Relaxed structures: In5PAsSb3

Films of In5PAsSb3 with (11-20) faces were cut to different thicknesses. Each has the bulk's composition, and bare surfaces. Indices refer to the conventional cell of the ordered crystal (R3m). The in-plane lattice was held at the bulk's, and all atoms relaxed.

The (11-20) surface of In5PAsSb3 (R3m), 4.5 Å film, relaxed in PBEsol (VASP):
20
Lattice="18.4252 -0.0001 0 -1.0797 7.6498 0 0 0 15.2302" pbc="T T F"
Sb 12.05 0.164 6.044
Sb 4.496 1.682 6.073
Sb 15.375 3.389 6.084
As 7.754 4.728 6.332
P 0.193 6.367 6.522
In 14.471 0.981 7.242
In 6.924 2.424 7.305
In 17.802 4.11 7.322
In 10.063 5.473 7.332
In 2.475 7.019 7.365
In 18.341 0.285 7.908
In 10.603 1.648 7.898
In 3.015 3.194 7.865
In 6.385 6.249 7.925
In 13.931 4.806 7.989
P 0.733 2.543 8.708
As 8.294 0.903 8.898
Sb 14.835 7.214 9.147
Sb 11.51 3.989 9.186
Sb 3.956 5.506 9.157

The (11-20) surface of In5PAsSb3 (R3m), 6.7 Å film, relaxed in PBEsol (VASP):
30
Lattice="18.4252 -0.0001 0 -1.0797 7.6498 0 0 0 17.4604" pbc="T T F"
Sb 11.78 0.455 6.118
Sb 4.246 1.979 6.134
Sb 15.309 3.538 6.116
As 7.55 4.94 6.349
P 0.014 6.473 6.485
In 14.457 0.961 6.84
In 10.051 5.489 6.888
In 2.429 7.043 6.903
In 6.898 2.463 6.979
In -0.499 4.04 7.033
As 8.226 0.947 8.73
In 10.902 1.237 8.73
P 0.726 2.512 8.73
In 3.31 2.78 8.73
Sb 11.579 4 8.73
In 14.428 4.313 8.73
Sb 3.949 5.545 8.73
In 6.776 5.904 8.73
Sb 14.844 7.128 8.73
In -0.756 7.529 8.73
In -0.499 4.04 10.428
In 6.898 2.463 10.481
In 14.457 0.961 10.621
In 10.051 5.489 10.572
In 2.429 7.043 10.558
P 0.014 6.473 10.976
As 7.55 4.94 11.111
Sb 11.78 0.455 11.343
Sb 4.246 1.979 11.326
Sb 15.309 3.538 11.344

The (11-20) surface of In5PAsSb3 (R3m), 8.9 Å film, relaxed in PBEsol (VASP):
40
Lattice="18.4252 -0.0001 0 -1.0797 7.6498 0 0 0 19.6906" pbc="T T F"
Sb 11.854 0.409 5.989
Sb 4.283 1.922 6.033
Sb 15.32 3.542 6.029
As 7.491 4.944 6.387
P 0.034 6.467 6.588
In 14.446 1.033 6.942
In 9.962 5.565 7
In 6.828 2.496 7.137
In 2.427 7.091 7.073
In 17.82 4.081 7.228
In 10.853 1.357 8.465
In 3.209 2.885 8.478
In 14.232 4.474 8.473
In 6.689 6.002 8.678
In -0.802 7.608 8.714
As 8.23 1.001 8.793
P 0.678 2.564 8.82
Sb 11.45 4.085 8.829
Sb 14.809 7.211 8.836
Sb 3.889 5.586 8.888
Sb 4.429 1.761 10.802
Sb 11.99 0.26 10.861
Sb 15.349 3.387 10.854
As 7.69 4.826 10.898
P 0.138 6.389 10.871
In 7.229 2.177 11.013
In -0.262 3.783 10.976
In 14.772 0.65 11.218
In 10.313 5.182 11.226
In 2.669 6.71 11.213
In 18.36 0.256 12.462
In 2.967 3.266 12.617
In 6.288 6.32 12.554
In 10.502 1.74 12.69
In 13.906 4.858 12.749
P 0.573 2.642 13.103
As 8.031 1.119 13.303
Sb 11.314 4.234 13.702
Sb 3.743 5.747 13.658
Sb 14.78 7.366 13.662
